Relaxed structures: Bi3Sb

A uniaxial stress strained Bi3Sb along [100]. Positive strain is tensile. Indices refer to the conventional cell of the ordered crystal (Cm). The atoms and the rest of the lattice relaxed, so that the only stress is the imposed one.

Bi3Sb (Cm), +0.75% uniaxial strain along [100], relaxed in PBE (VASP):
{"group": "Cm", "cell": {"a": 8.479, "b": 4.53, "c": 7.84, "beta": 107.96}, "sites": [["Bi", "2a", 0.1481, 0.5, 0.8773], ["Bi", "2a", 0.1528, 0, 0.3902], ["Bi", "2a", 0.3513, 0, 0.1159], ["Sb", "2a", 0.3477, 0.5, 0.6166]]}

Bi3Sb (Cm), +1.5% uniaxial strain along [100], relaxed in PBE (VASP):
{"group": "Cm", "cell": {"a": 8.542, "b": 4.53, "c": 7.822, "beta": 108.22}, "sites": [["Bi", "2a", 0.1484, 0.5, 0.8765], ["Bi", "2a", 0.1534, 0, 0.3891], ["Bi", "2a", 0.3511, 0, 0.1168], ["Sb", "2a", 0.3472, 0.5, 0.6176]]}

Bi3Sb (Cm), +2.25% uniaxial strain along [100], relaxed in PBE (VASP):
{"group": "Cm", "cell": {"a": 8.605, "b": 4.528, "c": 7.807, "beta": 108.37}, "sites": [["Bi", "2a", 0.1488, 0.5, 0.876], ["Bi", "2a", 0.1539, 0, 0.3884], ["Bi", "2a", 0.3507, 0, 0.1173], ["Sb", "2a", 0.3466, 0.5, 0.6183]]}

Bi3Sb (Cm), +2.25% uniaxial strain along [100], other dimensions held, relaxed in PBE (VASP):
{"group": "Cm", "cell": {"a": 8.605, "b": 4.533, "c": 7.872, "beta": 108.2}, "sites": [["Bi", "2a", 0.1495, 0.5, 0.8766], ["Bi", "2a", 0.1545, 0, 0.3891], ["Bi", "2a", 0.3501, 0, 0.1167], ["Sb", "2a", 0.346, 0.5, 0.6176]]}
